Relaxed structures: Ti2NbB4

In Ti2NbB4, every Ti atom was replaced by Al, Zr or Hf. Each began in the structure of Ti2NbB4, and the atoms and the lattice relaxed within its symmetry.

Ti2NbB4 (Immm), relaxed in PBEsol (VASP):
{"group": "Immm", "cell": {"a": 3.051, "b": 3.259, "c": 13.74}, "sites": [["B", "4i", 0, 0, 0.3654], ["B", "4j", 0, 0.5, 0.0666], ["Nb", "2b", 0, 0.5, 0.5], ["Ti", "4i", 0, 0, 0.1866]]}

Ti2NbB4 (Immm), relaxed in LDA (GPAW):
{"group": "Immm", "cell": {"a": 3.027, "b": 3.235, "c": 13.634}, "sites": [["B", "4i", 0, 0, 0.3657], ["B", "4j", 0, 0.5, 0.0666], ["Nb", "2b", 0, 0.5, 0.5], ["Ti", "4i", 0, 0, 0.1867]]}

Ti2NbB4 (Immm), relaxed in MS0 (VASP):
{"group": "Immm", "cell": {"a": 3.047, "b": 3.3, "c": 13.792}, "sites": [["B", "4i", 0, 0, 0.3665], ["B", "4j", 0, 0.5, 0.0663], ["Nb", "2b", 0, 0.5, 0.5], ["Ti", "4i", 0, 0, 0.1868]]}

Al2NbB4 (Immm), relaxed in PBEsol (VASP):
{"group": "Immm", "cell": {"a": 3.046, "b": 3.423, "c": 12.772}, "sites": [["Al", "4i", 0, 0, 0.1848], ["B", "4i", 0, 0, 0.3575], ["B", "4j", 0, 0.5, 0.0694], ["Nb", "2b", 0, 0.5, 0.5]]}

Al2NbB4 (Immm), relaxed in LDA (GPAW):
{"group": "Immm", "cell": {"a": 3.024, "b": 3.4, "c": 12.652}, "sites": [["Al", "4i", 0, 0, 0.1847], ["B", "4i", 0, 0, 0.3576], ["B", "4j", 0, 0.5, 0.0694], ["Nb", "2b", 0, 0.5, 0.5]]}

Zr2NbB4 (Immm), relaxed in LDA (GPAW):
{"group": "Immm", "cell": {"a": 3.122, "b": 3.386, "c": 14.61}, "sites": [["B", "4i", 0, 0, 0.378], ["B", "4j", 0, 0.5, 0.0614], ["Nb", "2b", 0, 0.5, 0.5], ["Zr", "4i", 0, 0, 0.1819]]}

Hf2NbB4 (Immm), relaxed in PBEsol (VASP):
{"group": "Immm", "cell": {"a": 3.135, "b": 3.4, "c": 14.483}, "sites": [["B", "4i", 0, 0, 0.3741], ["B", "4j", 0, 0.5, 0.0623], ["Hf", "4i", 0, 0, 0.1829], ["Nb", "2b", 0, 0.5, 0.5]]}

Hf2NbB4 (Immm), relaxed in LDA (GPAW):
{"group": "Immm", "cell": {"a": 3.11, "b": 3.374, "c": 14.397}, "sites": [["B", "4i", 0, 0, 0.3748], ["B", "4j", 0, 0.5, 0.0622], ["Hf", "4i", 0, 0, 0.183], ["Nb", "2b", 0, 0.5, 0.5]]}

Hf2NbB4 (Immm), relaxed in MS0 (VASP):
{"group": "Immm", "cell": {"a": 3.124, "b": 3.432, "c": 14.472}, "sites": [["B", "4i", 0, 0, 0.3747], ["B", "4j", 0, 0.5, 0.0621], ["Hf", "4i", 0, 0, 0.1831], ["Nb", "2b", 0, 0.5, 0.5]]}

Zr2NbB4 (Immm), held on the lattice of Ti2NbB4, relaxed in r2SCAN (VASP):
{"group": "Immm", "cell": {"a": 3.062, "b": 3.287, "c": 13.828}, "sites": [["B", "4i", 0, 0, 0.3745], ["B", "4j", 0, 0.5, 0.0621], ["Nb", "2b", 0, 0.5, 0.5], ["Zr", "4i", 0, 0, 0.1844]]}

Zr2NbB4 (Immm), held on the lattice of Ti2NbB4, relaxed in PBEsol (VASP):
{"group": "Immm", "cell": {"a": 3.051, "b": 3.259, "c": 13.74}, "sites": [["B", "4i", 0, 0, 0.3742], ["B", "4j", 0, 0.5, 0.0623], ["Nb", "2b", 0, 0.5, 0.5], ["Zr", "4i", 0, 0, 0.1847]]}

Zr2NbB4 (Immm), held on the lattice of Ti2NbB4, relaxed in LDA (GPAW):
{"group": "Immm", "cell": {"a": 3.027, "b": 3.235, "c": 13.634}, "sites": [["B", "4i", 0, 0, 0.3744], ["B", "4j", 0, 0.5, 0.0624], ["Nb", "2b", 0, 0.5, 0.5], ["Zr", "4i", 0, 0, 0.1848]]}
